Relaxed structures: TiMo3

In TiMo3, every Ti atom was replaced by Nb or Ta. Each began in the structure of TiMo3, and the atoms and the lattice relaxed within its symmetry.

TaMo3 (Pm-3n), relaxed in PBEsol (GPAW):
{"group": "Pm-3n", "cell": {"a": 5.057}, "sites": [["Mo", "6c", 0, 0.5, 0.25], ["Ta", "2a", 0, 0, 0]]}
